Orthorhombic Au3Ag2BiIn2 from first principles

Au3Ag2BiIn2 was derived from Au3Ag3In2 (Pmmm) by replacing 33.3% of the Ag by Bi in an ordered pattern.

Our DFT code relaxed the cell in PBEsol, with our DFT code's soft PAW datasets, plane waves to 420 eV, Gaussian smearing of 0.1 eV. A copy was also relaxed with the hybrid HSE06 (our DFT code), the machine-learned potential PET-OMat-S and the hybrid HISS (our DFT code).

Computing times, on virtual CPUs of a shared AMD EPYC server
Method | k-points | One run
PBEsol (our DFT code) | 6×6×6 | 66 s on 2 CPUs
r2SCAN (VASP) | 6×6×6 | not given
HSE06 (our DFT code) | 6×6×6 | 60 s on 16 CPUs
HISS (our DFT code) | 6×6×6 | 70 s on 16 CPUs
PET-OMat-S | n/a | under 1 s on 1 CPU
One run is the wall time to compute the 16-atom cell from scratch, at fixed geometry with those k-points, plus any analysis of its bands, orbitals and charges, which differs between methods.

The cell's proportions changed by 36% as it relaxed. A machine-learned potential finds that this structure, once disturbed, distorts and gains at least 27 meV per atom. HSE06 tends to make a metal's bands too wide and its moments too large, so a GGA is often nearer to measurement. HISS tends to make a metal's bands too wide and its moments too large, so a GGA is often nearer to measurement. HISS is a doubly range-separated hybrid on PBE, with exact exchange only at middle range. The density of states is a broadened average over interpolated bands, and can be 20% or more from the value at the Fermi level itself.

The crystal is orthorhombic, Fmmm (No. 69), with a = 9.621 Å, b = 9.788 Å, c = 13.472 Å. Its sites are Ag 8d (1/4, 0, 1/4), 8i (0, 0, 0.1444); Bi 8i (0, 0, 0.3802); In 16j (1/4, 1/4, 0.1225); Au 8g (0.216, 0, 0), 8c (0, 1/4, 1/4), 8h (0, 0.212, 0).

Method | Formation energy (eV/atom) | Volume per atom (Å³) | Density of states within 0.4 eV of E_F (states/eV per atom)
PBEsol | −0.038 | 19.82 | 0.31
HSE06 | −0.041 | 20.55 | 0.27
PET-OMat-S | −0.042 | 21.12 | n/a
HISS | n/a | 20.37 | 0.25

It has no band gap in PBEsol. It has none in HSE06 or HISS either.

At 0 K, PBEsol finds almost no stiffness against one strain.